Relaxed structures: CaF2

One point defect at a time was put into CaF2: Ca vacancy (site 1 of 2); Ca vacancy (site 2 of 2); H interstitial. The perfect cell has 27 atoms. Its lattice was held, and the atoms relaxed.

CaF2 (P-62m), relaxed in r2SCAN (our DFT code):
{"group": "P-62m", "cell": {"a": 6.008, "c": 3.49}, "sites": [["Ca", "1a", 0, 0, 0], ["Ca", "2d", "1/3", "2/3", 0.5], ["F", "3f", 0, 0.5893, 0], ["F", "3g", 0, 0.2578, 0.5]]}

CaF2 (P-62m), relaxed in SOGGA (VASP):
{"group": "P-62m", "cell": {"a": 5.988, "c": 3.48}, "sites": [["Ca", "1b", 0, 0, 0.5], ["Ca", "2c", "1/3", "2/3", 0], ["F", "3f", 0, 0.7422, 0], ["F", "3g", 0, 0.4109, 0.5]]}

CaF2 (P-62m), relaxed in r2SCAN+D3(BJ) (our DFT code):
{"group": "P-62m", "cell": {"a": 5.986, "c": 3.473}, "sites": [["Ca", "1a", 0, 0, 0], ["Ca", "2d", "1/3", "2/3", 0.5], ["F", "3f", 0, 0.589, 0], ["F", "3g", 0, 0.2576, 0.5]]}

A neutral Ca vacancy (site 1 of 2) in CaF2 (P-62m), 27-atom cell, spin-polarized, relaxed in r2SCAN (our DFT code):
{"group": "R3m", "cell": {"a": 10.406, "c": 10.469}, "sites": [["Ca", "3a", 0, 0, 0.3285], ["Ca", "3a", 0, 0, 0.9918], ["Ca", "18c", 0, 0.3366, 0.5021], ["F", "9b", 0.0857, 0.1715, 0.1628], ["F", "9b", 0.0874, 0.1749, 0.4897], ["F", "9b", 0.0891, 0.1782, 0.8407], ["F", "9b", 0.1856, 0.3713, 0.3409], ["F", "9b", 0.1944, 0.3888, 0.666], ["F", "9b", 0.1975, 0.395, 0]]}

A neutral Ca vacancy (site 1 of 2) in CaF2 (P-62m), 27-atom cell, spin-polarized, relaxed in PBEsol (our DFT code):
{"group": "R3m", "cell": {"a": 10.366, "c": 10.447}, "sites": [["Ca", "3a", 0, 0, 0.3308], ["Ca", "3a", 0, 0, 0.9945], ["Ca", "18c", 0.0002, 0.335, 0.5011], ["F", "9b", 0.0858, 0.1715, 0.1641], ["F", "9b", 0.0881, 0.1761, 0.4889], ["F", "9b", 0.0894, 0.1788, 0.8433], ["F", "9b", 0.1876, 0.3753, 0.3373], ["F", "9b", 0.1943, 0.3885, 0.6669], ["F", "9b", 0.1967, 0.3935, 0.0001]]}

A neutral Ca vacancy (site 1 of 2) in CaF2 (P-62m), 27-atom cell, spin-polarized, relaxed in SOGGA (VASP):
{"group": "R3m", "cell": {"a": 10.371, "c": 10.441}, "sites": [["Ca", "3a", 0, 0, 0.3304], ["Ca", "3a", 0, 0, 0.9941], ["Ca", "18c", 0.0002, 0.335, 0.5014], ["F", "9b", 0.0857, 0.1714, 0.1637], ["F", "9b", 0.0876, 0.1751, 0.4895], ["F", "9b", 0.0892, 0.1784, 0.8424], ["F", "9b", 0.187, 0.3741, 0.3381], ["F", "9b", 0.1943, 0.3886, 0.6666], ["F", "9b", 0.1967, 0.3934, 0.9999]]}

A neutral Ca vacancy (site 1 of 2) in CaF2 (P-62m), 27-atom cell, spin-polarized, relaxed in r2SCAN+D3(BJ) (our DFT code):
{"group": "R3m", "cell": {"a": 10.368, "c": 10.418}, "sites": [["Ca", "3a", 0, 0, 0.3292], ["Ca", "3a", 0, 0, 0.9919], ["Ca", "18c", 0, 0.3362, 0.5021], ["F", "9b", 0.0856, 0.1713, 0.163], ["F", "9b", 0.0871, 0.1741, 0.4909], ["F", "9b", 0.0889, 0.1777, 0.8396], ["F", "9b", 0.1859, 0.3717, 0.3405], ["F", "9b", 0.1947, 0.3893, 0.6658], ["F", "9b", 0.1972, 0.3945, 0.0001]]}

A neutral Ca vacancy (site 2 of 2) in CaF2 (P-62m), 27-atom cell, spin-polarized, relaxed in r2SCAN (our DFT code):
{"group": "R3", "cell": {"a": 10.406, "c": 10.469}, "sites": [["Ca", "3a", 0, 0, 0.2994], ["Ca", "3a", 0, 0, 0.8543], ["Ca", "9b", 0.003, 0.6842, 0.1626], ["Ca", "9b", 0.0175, 0.3479, 0.658], ["F", "9b", 0.0634, 0.2132, 0.1761], ["F", "9b", 0.0816, 0.2415, 0.8167], ["F", "9b", 0.0829, 0.2375, 0.4807], ["F", "9b", 0.1734, 0.7482, 0.0038], ["F", "9b", 0.1787, 0.7496, 0.3399], ["F", "9b", 0.1835, 0.73, 0.6444]]}

A neutral Ca vacancy (site 2 of 2) in CaF2 (P-62m), 27-atom cell, spin-polarized, relaxed in PBEsol (our DFT code):
{"group": "R3", "cell": {"a": 10.366, "c": 10.447}, "sites": [["Ca", "3a", 0, 0, 0.3101], ["Ca", "3a", 0, 0, 0.8428], ["Ca", "9b", 0.005, 0.6792, 0.1642], ["Ca", "9b", 0.0126, 0.3412, 0.6564], ["F", "9b", 0.0665, 0.2119, 0.1796], ["F", "9b", 0.0746, 0.2309, 0.483], ["F", "9b", 0.0826, 0.2446, 0.8171], ["F", "9b", 0.1713, 0.749, 0.0034], ["F", "9b", 0.1773, 0.7412, 0.3378], ["F", "9b", 0.188, 0.7331, 0.6408]]}

A neutral Ca vacancy (site 2 of 2) in CaF2 (P-62m), 27-atom cell, spin-polarized, relaxed in SOGGA (VASP):
{"group": "R3", "cell": {"a": 10.371, "c": 10.441}, "sites": [["Ca", "3a", 0, 0, 0.1773], ["Ca", "3a", 0, 0, 0.6424], ["Ca", "9b", 0.0048, 0.6796, 0.4971], ["Ca", "9b", 0.0131, 0.3417, 0.9902], ["F", "9b", 0.0657, 0.212, 0.512], ["F", "9b", 0.0754, 0.231, 0.8165], ["F", "9b", 0.0823, 0.2441, 0.1509], ["F", "9b", 0.1715, 0.7488, 0.3364], ["F", "9b", 0.1781, 0.742, 0.6709], ["F", "9b", 0.1872, 0.7323, 0.9751]]}

A neutral Ca vacancy (site 2 of 2) in CaF2 (P-62m), 27-atom cell, spin-polarized, relaxed in r2SCAN+D3(BJ) (our DFT code):
{"group": "R-3", "cell": {"a": 10.368, "c": 10.418}, "sites": [["Ca", "6c", 0, 0, 0.2746], ["Ca", "18f", 0.003, 0.6839, 0.5858], ["F", "18f", 0.0632, 0.2126, 0.5998], ["F", "18f", 0.0816, 0.2356, 0.9041], ["F", "18f", 0.0816, 0.2421, 0.2395]]}

A neutral H interstitial in CaF2 (P-62m), 27-atom cell, spin-polarized, relaxed in r2SCAN (our DFT code):
28
Lattice="3.0039 5.2029 3.4896 -6.0078 0 3.4896 3.0039 -5.2029 3.4896" pbc="T T T"
F 0.946 1.332 1.677
F 0.823 -1.345 1.847
F -1.494 0.059 1.77
F -0.927 2.259 3.369
F 1.875 -3.062 3.511
F -1.125 -2.149 3.526
F -3.582 -0.545 3.456
Ca -5.912 -0.044 3.516
Ca 0.066 0.075 3.492
F 2.537 0.07 3.573
H -3.042 0.881 3.55
F 1.891 3.073 3.552
Ca 0.114 -3.336 5.123
Ca 0.087 3.5 5.102
Ca -2.93 -1.807 5.239
Ca 3.104 -1.721 5.159
F 0.864 -1.256 5.223
F -1.533 0.047 5.172
F -2.182 3.807 5.156
F -2.084 -3.92 5.289
F 4.556 -0.01 5.314
F 0.805 1.382 5.288
Ca 3.061 1.718 5.33
Ca -2.905 1.772 5.524
F -1.281 -1.98 6.907
Ca 0.042 0.005 6.991
F 2.547 0.058 6.978
F -1.234 2.038 7.109

A neutral H interstitial in CaF2 (P-62m), 27-atom cell, spin-polarized, relaxed in PBEsol (our DFT code):
28
Lattice="2.9925 5.1831 3.4823 -5.9849 0 3.4823 2.9925 -5.1831 3.4823" pbc="T T T"
F 0.951 1.33 1.661
F 0.829 -1.333 1.846
F -1.487 0.061 1.767
F -0.905 2.258 3.334
F -3.567 -0.552 3.426
F 1.866 -3.05 3.506
F -1.107 -2.142 3.535
Ca -5.892 -0.045 3.509
Ca 0.067 0.08 3.486
F 2.517 0.086 3.583
H -2.997 0.831 3.562
F 1.894 3.063 3.556
Ca 0.115 -3.316 5.137
Ca 3.088 -1.716 5.117
Ca 0.083 3.501 5.051
F -2.178 3.779 5.133
Ca -2.917 -1.813 5.204
F 0.86 -1.242 5.216
F -1.537 0.05 5.155
F -2.077 -3.913 5.282
F 4.534 -0.019 5.311
F 0.787 1.393 5.286
Ca 3.044 1.715 5.34
Ca -2.897 1.76 5.537
F -1.289 -1.962 6.87
Ca 0.035 0.007 6.978
F 2.532 0.069 6.969
F -1.24 2.018 7.118

A neutral H interstitial in CaF2 (P-62m), 27-atom cell, spin-polarized, relaxed in SOGGA (VASP):
28
Lattice="2.9938 5.1855 3.4803 -5.9877 0 3.4803 2.9938 -5.1855 3.4803" pbc="T T T"
F 0.941 1.328 1.668
F 0.819 -1.338 1.841
F -1.492 0.061 1.767
F -3.57 -0.541 3.444
F -0.922 2.258 3.353
F 1.867 -3.048 3.504
F -1.122 -2.142 3.522
Ca -5.9 -0.042 3.507
Ca 0.064 0.078 3.482
H -2.977 0.819 3.545
F 1.882 3.066 3.541
F 2.525 0.074 3.565
Ca 0.11 -3.318 5.128
Ca 3.091 -1.715 5.137
Ca 0.085 3.494 5.074
F -2.175 3.797 5.142
Ca -2.922 -1.806 5.224
F 0.861 -1.244 5.21
F -1.531 0.044 5.16
F -2.079 -3.909 5.279
F 4.538 -0.01 5.298
F 0.796 1.384 5.274
Ca 3.047 1.714 5.321
Ca -2.898 1.767 5.505
F -1.273 -1.978 6.885
Ca 0.04 0.01 6.973
F 2.538 0.063 6.961
F -1.234 2.032 7.095

A neutral H interstitial in CaF2 (P-62m), 27-atom cell, spin-polarized, relaxed in r2SCAN+D3(BJ) (our DFT code):
28
Lattice="2.9929 5.1838 3.4728 -5.9858 0 3.4728 2.9929 -5.1838 3.4728" pbc="T T T"
F 0.935 1.325 1.674
F 0.813 -1.345 1.836
F -1.493 0.059 1.762
F -0.938 2.249 3.37
F 1.869 -3.051 3.494
F -1.134 -2.138 3.501
F -3.571 -0.532 3.456
Ca -5.895 -0.041 3.5
Ca 0.063 0.072 3.474
F 2.532 0.06 3.544
H -3.01 0.878 3.519
F 1.876 3.062 3.527
Ca 0.109 -3.326 5.091
Ca 0.087 3.48 5.101
F -2.171 3.806 5.139
Ca -2.922 -1.794 5.231
Ca 3.093 -1.715 5.152
F 0.861 -1.254 5.196
F -1.522 0.042 5.153
F -2.079 -3.902 5.264
F 4.54 -0.004 5.281
F 0.809 1.369 5.256
Ca 3.051 1.71 5.289
Ca -2.894 1.771 5.471
F -1.26 -1.987 6.889
F 2.54 0.054 6.941
Ca 0.046 0.007 6.957
F -1.222 2.041 7.059
